Relaxed structures: CoP3

In CoP3, one Co atom in 8 was replaced by Cu, Ru or Pt. All runs used one cell of 32 atoms, in which the atoms and the lattice relaxed.

CoP3 (Im-3), relaxed in r2SCAN (VASP):
{"group": "Im-3", "cell": {"a": 7.682}, "sites": [["Co", "8c", 0.25, 0.25, 0.25], ["P", "24g", 0, 0.3481, 0.1453]]}

Cu substituting for Co in CoP3 (Im-3), 1 in 8, relaxed in PBEsol (VASP):
{"group": "R-3", "cell": {"a": 10.874, "c": 13.25}, "sites": [["Co", "3a", 0, 0, 0], ["Co", "9d", 0, 0.5, 0.5], ["Co", "9e", 0, 0.5, 0], ["Cu", "3b", 0, 0, 0.5], ["P", "18f", 0.0169, 0.1819, 0.0855], ["P", "18f", 0.0201, 0.1929, 0.5867], ["P", "18f", 0.0502, 0.5989, 0.3494], ["P", "18f", 0.0552, 0.6009, 0.8499]]}

Ru substituting for Co in CoP3 (Im-3), 1 in 8, relaxed in PBEsol (VASP):
{"group": "R-3", "cell": {"a": 10.898, "c": 13.244}, "sites": [["Co", "3a", 0, 0, 0], ["Co", "9d", 0, 0.5, 0.5], ["Co", "9e", 0, 0.5, 0], ["P", "18f", 0.0168, 0.182, 0.0852], ["P", "18f", 0.0207, 0.1911, 0.5866], ["P", "18f", 0.0497, 0.599, 0.3494], ["P", "18f", 0.0544, 0.6007, 0.8495], ["Ru", "3b", 0, 0, 0.5]]}

Pt substituting for Co in CoP3 (Im-3), 1 in 8, relaxed in PBEsol (VASP):
{"group": "R-3", "cell": {"a": 10.906, "c": 13.293}, "sites": [["Co", "3a", 0, 0, 0], ["Co", "9d", 0, 0.5, 0.5], ["Co", "9e", 0, 0.5, 0], ["P", "18f", 0.0168, 0.1818, 0.085], ["P", "18f", 0.0207, 0.195, 0.5887], ["P", "18f", 0.0502, 0.5992, 0.3502], ["P", "18f", 0.0554, 0.6011, 0.8497], ["Pt", "3b", 0, 0, 0.5]]}

Pt substituting for Co in CoP3 (Im-3), 1 in 8, relaxed in r2SCAN (VASP):
{"group": "R-3", "cell": {"a": 10.965, "c": 13.373}, "sites": [["Co", "3a", 0, 0, 0], ["Co", "9d", 0, 0.5, 0.5], ["Co", "9e", 0, 0.5, 0], ["P", "18f", 0.0185, 0.1831, 0.0854], ["P", "18f", 0.0217, 0.1952, 0.5889], ["P", "18f", 0.0504, 0.5982, 0.3493], ["P", "18f", 0.0551, 0.6001, 0.8487], ["Pt", "3b", 0, 0, 0.5]]}
